Relaxed structures: FeNbAs2Cl2

Biaxial strain was applied to FeNbAs2Cl2 in the (0001) plane. Positive strain is tensile. Indices refer to the conventional cell of the ordered crystal (P-6m2). The atoms and the rest of the lattice relaxed, so that the only stress is the imposed one.

FeNbAs2Cl2 (P-6m2), +1% biaxial strain in the (0001) plane, spin-polarized, relaxed in PBE+D3(BJ) (GPAW):
{"group": "P-6m2", "cell": {"a": 3.118, "c": 12.819}, "sites": [["As", "2h", "1/3", "2/3", 0.1241], ["Cl", "2i", "2/3", "1/3", 0.3619], ["Fe", "1e", "2/3", "1/3", 0], ["Nb", "1d", "1/3", "2/3", 0.5]]}

FeNbAs2Cl2 (P-6m2), +2% biaxial strain in the (0001) plane, spin-polarized, relaxed in PBE+D3(BJ) (GPAW):
{"group": "P-6m2", "cell": {"a": 3.149, "c": 12.65}, "sites": [["As", "2h", "1/3", "2/3", 0.1238], ["Cl", "2i", "2/3", "1/3", 0.3612], ["Fe", "1e", "2/3", "1/3", 0], ["Nb", "1d", "1/3", "2/3", 0.5]]}

FeNbAs2Cl2 (P-6m2), +2% biaxial strain in the (0001) plane, other dimensions held, spin-polarized, relaxed in PBE+D3(BJ) (GPAW):
{"group": "P-6m2", "cell": {"a": 3.149, "c": 13.021}, "sites": [["As", "2h", "1/3", "2/3", 0.1214], ["Cl", "2i", "2/3", "1/3", 0.3644], ["Fe", "1e", "2/3", "1/3", 0], ["Nb", "1d", "1/3", "2/3", 0.5]]}
